Relaxed structures: HfZr4CN4

The amount of P in HfZr4CN4 was varied, by putting it in place of one N atom (site 4 of 4) in cells of 30 and 10 atoms. In each cell the atoms and the lattice relaxed.

P substituting for N (site 4 of 4) in HfZr4CN4 (R3m), 8.33% P, relaxed in PBEsol (VASP):
30
Lattice="0.0005 5.6518 -0.0012 4.8949 -2.8255 -0.0012 -1.6269 -0.9393 -13.3338" pbc="T T T"
Hf 3.268 0.003 -12.057
Hf 1.637 2.829 -12.057
Hf 0.003 0.002 -12.042
C 3.282 -1.89 -10.778
C 1.621 0.936 -10.779
C 0.004 3.788 -10.778
Zr 1.728 -0.993 -9.443
Zr 3.175 1.833 -9.443
Zr 0.004 1.993 -9.443
P 0.003 0.002 -7.975
N 3.267 0.003 -7.966
N 1.636 2.828 -7.966
Zr 3.153 -1.817 -6.553
Zr 1.747 1.009 -6.554
Zr 0.003 3.639 -6.553
N 1.606 -0.925 -5.245
N 0.002 1.854 -5.245
N 3.293 1.901 -5.246
Zr 0.003 0.002 -3.978
Zr 3.264 0.001 -3.931
Zr 1.633 2.827 -3.931
N 3.266 -1.884 -2.638
N 1.63 0.941 -2.638
N 0.001 3.771 -2.638
Zr 1.628 -0.937 -1.353
Zr 0.002 1.878 -1.353
Zr 3.266 1.886 -1.354
N -0.004 -0.002 -0.032
N 3.267 -0.001 -0.037
N 1.632 2.83 -0.037

P substituting for N (site 4 of 4) in HfZr4CN4 (R3m), 25% P, relaxed in PBEsol (VASP):
10
Lattice="3.3003 0 0 -1.6501 -2.8581 0 0 1.9054 -13.8173" pbc="T T T"
Hf 0 0 -12.62
C 1.65 0.953 -11.334
Zr 1.65 -0.953 -10.073
P 0 0 -8.259
Zr 0 -1.905 -6.488
N 1.65 -0.953 -5.257
Zr 0 0 -3.99
N 0 -1.905 -2.656
Zr 1.65 -0.953 -1.383
N 0 0 -0.117
